Relaxed structures: SrLa2RuO6

In SrLa2RuO6, every Ru atom was replaced by Zr, Nb, Hf or Ta. Each began in the structure of SrLa2RuO6, and the atoms and the lattice relaxed within its symmetry.

SrLa2RuO6 (R-3), spin-polarized, relaxed in PBEsol (VASP):
{"group": "R-3", "cell": {"a": 6.086, "c": 13.559}, "sites": [["La", "6c", 0, 0, 0.2262], ["O", "18f", 0.026, 0.7435, 0.0839], ["Ru", "3a", 0, 0, 0], ["Sr", "3b", 0, 0, 0.5]]}

SrLa2ZrO6 (R-3), relaxed in PBEsol (VASP):
{"group": "R-3", "cell": {"a": 6.114, "c": 14.655}, "sites": [["La", "6c", 0, 0, 0.2234], ["O", "18f", 0.0162, 0.7371, 0.0885], ["Sr", "3b", 0, 0, 0.5], ["Zr", "3a", 0, 0, 0]]}

SrLa2NbO6 (R-3), relaxed in PBEsol (VASP):
{"group": "R-3", "cell": {"a": 6.125, "c": 13.952}, "sites": [["La", "6c", 0, 0, 0.2241], ["Nb", "3a", 0, 0, 0], ["O", "18f", 0.0218, 0.7393, 0.0843], ["Sr", "3b", 0, 0, 0.5]]}

SrLa2HfO6 (R-3), relaxed in r2SCAN (VASP):
{"group": "R-3", "cell": {"a": 6.125, "c": 14.586}, "sites": [["Hf", "3a", 0, 0, 0], ["La", "6c", 0, 0, 0.2267], ["O", "18f", 0.0182, 0.7386, 0.0867], ["Sr", "3b", 0, 0, 0.5]]}

SrLa2TaO6 (R-3), relaxed in PBEsol (VASP):
{"group": "R-3", "cell": {"a": 6.131, "c": 13.944}, "sites": [["La", "6c", 0, 0, 0.2244], ["O", "18f", 0.0226, 0.74, 0.0837], ["Sr", "3b", 0, 0, 0.5], ["Ta", "3a", 0, 0, 0]]}

SrLa2TaO6 (R-3), held on the lattice of SrLa2RuO6, relaxed in r2SCAN (VASP):
{"group": "R-3", "cell": {"a": 6.12, "c": 13.677}, "sites": [["La", "6c", 0, 0, 0.2301], ["O", "18f", 0.0262, 0.7391, 0.0827], ["Sr", "3b", 0, 0, 0.5], ["Ta", "3a", 0, 0, 0]]}

SrLa2TaO6 (R-3), held on the lattice of SrLa2RuO6, relaxed in PBEsol (VASP):
{"group": "R-3", "cell": {"a": 6.086, "c": 13.559}, "sites": [["La", "6c", 0, 0, 0.2293], ["O", "18f", 0.0256, 0.7386, 0.0834], ["Sr", "3b", 0, 0, 0.5], ["Ta", "3a", 0, 0, 0]]}
